Crystal record: InGaNSb (R3m)

This crystal was built from InGaNAs (R3m; itself made from InAs by substitution) by replacing As by Sb.

Method
Structure relaxed by PBEsol in a DFT program. Relaxed separately: r2SCAN+SOC and the machine-learned potential PET-OMAD-S.

Computing times, on virtual CPUs of a shared Intel Xeon (Granite Rapids) server
Method | k-points | One run
PBEsol | 11×11×11 | 1.9 min on 1 CPU
r2SCAN+SOC | 11×11×11 | 92 s on 6 CPUs
PET-OMAD-S | n/a | under 1 s on 1 CPU
One run is the wall time to compute the 4-atom cell from scratch, at fixed geometry with those k-points, plus any analysis of its bands, orbitals and charges, which differs between methods.

The cell's proportions changed by 53% as it relaxed. A machine-learned potential finds that this structure, once disturbed, distorts and gains at least 9 meV per atom. The density of states is a broadened average over interpolated bands, and can be 20% or more from the value at the Fermi level itself. The Fermi velocity is from interpolated bands, which at times puts it 10 to 20% too low.

Properties
Formation energy (eV/atom): PBEsol gives −0.092, PET-OMAD-S gives −0.094
Volume per atom (Å³): PBEsol gives 19.49, r2SCAN+SOC gives 20.13, PET-OMAD-S gives 19.47
Density of states at E_F (states/eV per atom): PBEsol gives 0.24, r2SCAN+SOC gives 0.26
Highest phonon at Γ (cm⁻¹): PBEsol gives 559, PET-OMAD-S gives 554
Mean Fermi velocity (10⁵ m/s): PBEsol gives 8.8, r2SCAN+SOC gives 8.5

It has no band gap in PBEsol. With 15×15×15 k-points in place of 11×11×11, PBEsol gives a mean Fermi velocity of 10.9 × 10⁵ m/s.

Stability
At 0 K, PBEsol finds it unstable against strain.

Structure
data_InGaNSb
_symmetry_space_group_name_H-M 'R3m'
_symmetry_Int_Tables_number 160
_cell_length_a 3.18
_cell_length_b 3.18
_cell_length_c 26.698
_cell_angle_alpha 90
_cell_angle_beta 90
_cell_angle_gamma 120
loop_
_atom_site_label
_atom_site_fract_x
_atom_site_fract_y
_atom_site_fract_z
N1 0 0 0.995
Ga1 0 0 0.639
Sb1 0 0 0.5364
In1 0 0 0.0796